Computed properties of Pb2NBr (R-3m)

This crystal was derived from Pb2NI (R-3m; itself made from PbS by substitution) by replacing I by Br.

Method
VASP relaxed the cell in r2SCAN, with PBE PAW potentials (N, Br, Pb_d), a 520 eV cutoff, Gaussian smearing of 0.1 eV. A copy was also relaxed with PBE (GPAW) and the machine-learned potential PET-MAD-S 1.6.

Computing times, on virtual CPUs of a shared server
Method | k-points | One run
r2SCAN (VASP) | 10×10×10 | not given
r2SCAN (GPAW) | 10×10×10 | 14 min on 8 CPUs
PBE (GPAW) | 10×10×10 | 4.2 min on 8 CPUs
r2SCAN+rVV10 (VASP) | 10×10×10 | not given
PET-MAD-S 1.6 | n/a | under 1 s on 1 CPU
One run is the wall time to compute the 4-atom cell from scratch, at fixed geometry with those k-points, plus any analysis of its bands, orbitals and charges, which differs between methods.

A machine-learned potential finds that this structure, once disturbed, distorts and gains at least 35 meV per atom. The density of states is a broadened average over interpolated bands, and can be 20% or more from the value at the Fermi level itself. The formation energy's elemental references include the Br2 molecule.

Structure
The crystal is trigonal, R-3m (No. 166, hexagonal axes), with a = 3.805 Å, c = 22.831 Å. Its sites are N 3a (0, 0, 0); Br 3b (0, 0, 1/2); Pb 6c (0, 0, 0.2734).

Properties
Formation energy (eV/atom): r2SCAN gives −0.108, PBE gives 0.028, PET-MAD-S 1.6 gives −0.135
Volume per atom (Å³): r2SCAN gives 23.85, PBE gives 24.30, PET-MAD-S 1.6 gives 24.03
Bulk modulus (GPa): PET-MAD-S 1.6 gives 56
Density of states at E_F (states/eV per atom): r2SCAN gives 0.09, PBE gives 0.13

It has no band gap in r2SCAN. Local-orbital LDA in the program CP2K disagrees on the volume per atom, giving 22.08 Å³.

Stability
At 0 K, PET-MAD-S 1.6 finds it unstable, with imaginary vibration in a supercell of 16 atoms (down to 93i cm⁻¹).